Crystal record: Ag3Zn3Al2 (C2/m)

The starting structure is a calculated one from the Alexandria database (agm003327917).

How was it computed?
We optimised the atoms and lattice with plane-wave r2SCAN in our DFT code, keeping the symmetry. For comparison we relaxed it with PBEsol (our DFT code) and the machine-learned potential MACE-MPA-0.

Computing times, on virtual CPUs of a shared AMD EPYC server
Method | k-points | One run
r2SCAN (our DFT code) | 8×8×8 | 2.1 min on 1 CPU
r2SCAN (VASP) | 8×8×8 | not given
PBEsol (our DFT code) | 8×8×8 | 63 s on 1 CPU
r2SCAN (our DFT code, second run) | 8×8×8 | 90 s on 1 CPU
SCAN+rVV10 (VASP) | 8×8×8 | not given
HSE06 (our DFT code) | 8×8×8 | 1.7 min on 8 CPUs
MACE-MPA-0 | n/a | under 1 s on 1 CPU
One run is the wall time to compute the 8-atom cell from scratch, at fixed geometry with those k-points, plus any analysis of its bands, orbitals and charges, which differs between methods.

The density of states is a broadened average over interpolated bands, and can be 20% or more from the value at the Fermi level itself.

Where are the atoms?
Monoclinic, C2/m (No. 12), with a = 12.162 Å, b = 4.554 Å, c = 5.021 Å, β = 113.3°
Al 4i (0.2475, 0, 0.181)
Zn 2d (0, 1/2, 1/2), 4i (0.6225, 0, 0.182)
Ag 2a (0, 0, 0), 4i (0.1329, 0, 0.595)

What does the calculation predict?
Property | Method and value
Formation energy (eV/atom) | r2SCAN gives 0.014, PBEsol gives −0.028, MACE-MPA-0 gives −0.014
Volume per atom (Å³) | r2SCAN gives 15.97, PBEsol gives 15.68, MACE-MPA-0 gives 16.55
Bulk modulus (GPa) | PBEsol gives 96, MACE-MPA-0 gives 74
Density of states at E_F (states/eV per atom) | r2SCAN gives 0.23, PBEsol gives 0.24
Highest phonon at Γ (cm⁻¹) | PBEsol gives 263, MACE-MPA-0 gives 243

It has no band gap in r2SCAN. It has none in HSE06 either.

What is known of its stability?
At 0 K, PBEsol finds it unstable, with imaginary vibration at the zone centre (down to 26i cm⁻¹).